Crystal record: ZrSi4C4Sn (Imm2)

This crystal was built from GeSi4C4Sn (Imm2; itself made from SiC by substitution) by replacing Ge by Zr.

How was it computed?
Structure relaxed by PBE in the program VASP. Relaxed separately: the machine-learned potential MACE-MPA-0.

Computing times, on virtual CPUs of a shared server
Method | k-points | One run
PBE (VASP) | 9×9×9 | 2.6 min on 8 CPUs
MACE-MPA-0 | n/a | under 1 s on 1 CPU
One run is the wall time to compute the 10-atom cell from scratch, at fixed geometry with those k-points, plus any analysis of its bands, orbitals and charges, which differs between methods.

An atom moved by 2.4 Å as the cell relaxed, so its bonds may not be those that it was built with. A machine-learned potential finds that this structure, once disturbed, distorts and gains at least 47 meV per atom. The formation energy's elemental references include diamond-cubic C.

Where are the atoms?
The crystal is orthorhombic (Imm2). Its primitive cell in extended XYZ format, in Å:
10
Lattice="-3.0745 0 0 0 0 -4.8152 1.5373 -8.9879 -2.4076" pbc="T T T"
C 0 -2.261 -5.375
C -1.537 -3.754 -2.964
C 0 -5.234 -5.371
C -1.537 -6.727 -2.968
Si -1.537 -2.419 -4.296
Si 0 -3.687 -1.803
Si -1.537 -5.301 -4.21
Si 0 -6.569 -1.888
Zr -1.537 0 -0.595
Sn 0 0 -3.032

What is known of its stability?
At 0 K, MACE-MPA-0 finds it unstable, with imaginary vibration at the zone centre (down to 68i cm⁻¹). In PBE it is unstable against its elements.

What does the calculation predict?
Property | Method and value
Formation energy (eV/atom) | PBE gives 0.067, MACE-MPA-0 gives 0.015
Volume per atom (Å³) | PBE gives 13.31, MACE-MPA-0 gives 13.24

It has no band gap in PBE.